Relaxed structures: YScSi2O7

Biaxial strain was applied to YScSi2O7 in the (001) plane. Positive strain is tensile. Indices refer to the conventional cell of the ordered crystal (C2). The atoms and the rest of the lattice relaxed, so that the only stress is the imposed one.

YScSi2O7 (C2), -1.5% biaxial strain in the (001) plane, relaxed in PBE (VASP):
{"group": "C2", "cell": {"a": 6.649, "b": 8.644, "c": 4.801, "beta": 101.41}, "sites": [["O", "2b", 0, 0.0381, 0.5], ["O", "4c", 0.1148, 0.4962, 0.2816], ["O", "4c", 0.2163, 0.8416, 0.2266], ["O", "4c", 0.2435, 0.65, 0.7854], ["Sc", "2a", 0, 0.6862, 0], ["Si", "4c", 0.2227, 0.0012, 0.4146], ["Y", "2a", 0, 0.2975, 0]]}

YScSi2O7 (C2), -0.75% biaxial strain in the (001) plane, relaxed in PBE (VASP):
{"group": "C2", "cell": {"a": 6.7, "b": 8.71, "c": 4.768, "beta": 101.65}, "sites": [["O", "2b", 0, 0.0375, 0.5], ["O", "4c", 0.1152, 0.4967, 0.2817], ["O", "4c", 0.2156, 0.8421, 0.2257], ["O", "4c", 0.2449, 0.6491, 0.7877], ["Sc", "2a", 0, 0.6857, 0], ["Si", "4c", 0.2211, 0.0013, 0.4131], ["Y", "2a", 0, 0.2984, 0]]}

YScSi2O7 (C2), +0.75% biaxial strain in the (001) plane, relaxed in PBE (VASP):
{"group": "C2", "cell": {"a": 6.801, "b": 8.842, "c": 4.702, "beta": 102.11}, "sites": [["O", "2b", 0, 0.0358, 0.5], ["O", "4c", 0.1159, 0.4977, 0.2819], ["O", "4c", 0.2142, 0.8432, 0.2237], ["O", "4c", 0.248, 0.6476, 0.7921], ["Sc", "2a", 0, 0.6846, 0], ["Si", "4c", 0.218, 0.0014, 0.4101], ["Y", "2a", 0, 0.3, 0]]}

YScSi2O7 (C2), +1.5% biaxial strain in the (001) plane, relaxed in PBE (VASP):
{"group": "C2", "cell": {"a": 6.851, "b": 8.908, "c": 4.67, "beta": 102.34}, "sites": [["O", "2b", 0, 0.0349, 0.5], ["O", "4c", 0.1163, 0.4981, 0.2819], ["O", "4c", 0.2135, 0.8438, 0.2227], ["O", "4c", 0.2495, 0.6469, 0.7942], ["Sc", "2a", 0, 0.684, 0], ["Si", "4c", 0.2165, 0.0014, 0.4086], ["Y", "2a", 0, 0.3007, 0]]}

YScSi2O7 (C2), +1.5% biaxial strain in the (001) plane, other dimensions held, relaxed in PBE (VASP):
{"group": "C2", "cell": {"a": 6.851, "b": 8.908, "c": 4.738, "beta": 102.05}, "sites": [["O", "2b", 0, 0.0334, 0.5], ["O", "4c", 0.117, 0.4982, 0.2836], ["O", "4c", 0.2141, 0.844, 0.223], ["O", "4c", 0.2498, 0.6468, 0.7933], ["Sc", "2a", 0, 0.6842, 0], ["Si", "4c", 0.2171, 0.0013, 0.4094], ["Y", "2a", 0, 0.3016, 0]]}
